Relaxed structures: Cd6S5Se

One point defect at a time was put into Cd6S5Se: S vacancy (site 2 of 2); Cd vacancy (site 2 of 3). The perfect cell has 36 atoms. Its lattice was held, and the atoms relaxed.

Cd6S5Se (P31m), relaxed in vdW-DF3-opt1 (Quantum ESPRESSO):
{"group": "P31m", "cell": {"a": 7.2, "c": 6.789}, "sites": [["Cd", "1a", 0, 0, 0.0127], ["Cd", "2b", "1/3", "2/3", 0.9976], ["Cd", "3c", 0, 0.3429, 0.4959], ["S", "2b", "1/3", "2/3", 0.6243], ["S", "3c", 0, 0.3365, 0.123], ["Se", "1a", 0, 0, 0.625]]}

A neutral S vacancy (site 2 of 2) in Cd6S5Se (P31m), 36-atom cell, relaxed in r2SCAN (VASP):
{"group": "R3", "cell": {"a": 12.588, "c": 20.474}, "sites": [["Cd", "3a", 0, 0, 0.0013], ["Cd", "3a", 0, 0, 0.3335], ["Cd", "3a", 0, 0, 0.6898], ["Cd", "9b", 0.0002, 0.3313, 0.9998], ["Cd", "9b", 0.0009, 0.6692, 0.9946], ["Cd", "9b", 0.0886, 0.1856, 0.8262], ["Cd", "9b", 0.1034, 0.2204, 0.1675], ["Cd", "9b", 0.1041, 0.2176, 0.5041], ["S", "3a", 0, 0, 0.1253], ["S", "3a", 0, 0, 0.459], ["S", "9b", 0.007, 0.3401, 0.4592], ["S", "9b", 0.1057, 0.2137, 0.6306], ["S", "9b", 0.1069, 0.2175, 0.9536], ["S", "9b", 0.109, 0.2218, 0.2922], ["Se", "9b", 0.0007, 0.6721, 0.7925]]}

A neutral S vacancy (site 2 of 2) in Cd6S5Se (P31m), 36-atom cell, relaxed in PBEsol (VASP):
{"group": "R3", "cell": {"a": 12.476, "c": 20.311}, "sites": [["Cd", "3a", 0, 0, 0.0011], ["Cd", "3a", 0, 0, 0.3335], ["Cd", "3a", 0, 0, 0.6909], ["Cd", "9b", 0.0001, 0.3312, 0.9999], ["Cd", "9b", 0.001, 0.6694, 0.9945], ["Cd", "9b", 0.0878, 0.1844, 0.826], ["Cd", "9b", 0.1031, 0.2204, 0.1675], ["Cd", "9b", 0.104, 0.2175, 0.5044], ["S", "3a", 0, 0, 0.1251], ["S", "3a", 0, 0, 0.459], ["S", "9b", 0.0073, 0.3402, 0.4592], ["S", "9b", 0.1055, 0.2133, 0.6309], ["S", "9b", 0.1067, 0.2174, 0.9532], ["S", "9b", 0.1091, 0.2218, 0.2921], ["Se", "9b", 0.0007, 0.6724, 0.7925]]}

A neutral S vacancy (site 2 of 2) in Cd6S5Se (P31m), 36-atom cell, relaxed in vdW-DF3-opt1 (Quantum ESPRESSO):
{"group": "R3", "cell": {"a": 12.471, "c": 20.366}, "sites": [["Cd", "3a", 0, 0, 0.0017], ["Cd", "3a", 0, 0, 0.3335], ["Cd", "3a", 0, 0, 0.6912], ["Cd", "9b", 0.0002, 0.3305, 0], ["Cd", "9b", 0.0009, 0.6693, 0.995], ["Cd", "9b", 0.0873, 0.1823, 0.8257], ["Cd", "9b", 0.1038, 0.2207, 0.1678], ["Cd", "9b", 0.1044, 0.2178, 0.5042], ["S", "3a", 0, 0, 0.1253], ["S", "3a", 0, 0, 0.4588], ["S", "9b", 0.0002, 0.3259, 0.7925], ["S", "9b", 0.1054, 0.213, 0.6306], ["S", "9b", 0.107, 0.2171, 0.9529], ["S", "9b", 0.109, 0.2221, 0.2922], ["Se", "9b", 0.001, 0.6728, 0.7924]]}

A neutral Cd vacancy (site 2 of 3) in Cd6S5Se (P31m), 36-atom cell, spin-polarized, relaxed in r2SCAN (VASP):
{"group": "R3m", "cell": {"a": 12.588, "c": 20.474}, "sites": [["Cd", "3a", 0, 0, 0.3265], ["Cd", "3a", 0, 0, 0.6633], ["Cd", "9b", 0.1, 0.55, 0.8312], ["Cd", "9b", 0.1047, 0.5523, 0.1679], ["Cd", "9b", 0.1069, 0.5535, 0.5079], ["Cd", "18c", 0.0014, 0.3312, 0.9992], ["S", "9b", 0.1088, 0.5544, 0.9565], ["S", "9b", 0.1094, 0.2188, 0.9637], ["S", "9b", 0.11, 0.555, 0.2923], ["S", "18c", 0.0033, 0.3366, 0.4584], ["Se", "3a", 0, 0, 0.1233], ["Se", "3a", 0, 0, 0.4566], ["Se", "3a", 0, 0, 0.7928]]}

A neutral Cd vacancy (site 2 of 3) in Cd6S5Se (P31m), 36-atom cell, spin-polarized, relaxed in PBEsol (VASP) (doubtful):
{"group": "R3m", "cell": {"a": 12.476, "c": 20.311}, "sites": [["Cd", "3a", 0, 0, 0.3272], ["Cd", "3a", 0, 0, 0.6632], ["Cd", "9b", 0.1042, 0.5521, 0.1686], ["Cd", "9b", 0.1047, 0.5523, 0.507], ["Cd", "9b", 0.111, 0.222, 0.165], ["Cd", "18c", 0.002, 0.3382, 0.6663], ["S", "9b", 0.1085, 0.217, 0.9629], ["S", "9b", 0.109, 0.5545, 0.9571], ["S", "9b", 0.1091, 0.5546, 0.2931], ["S", "18c", 0.0007, 0.3323, 0.7922], ["Se", "3a", 0, 0, 0.1131], ["Se", "3a", 0, 0, 0.4576], ["Se", "3a", 0, 0, 0.793]]}
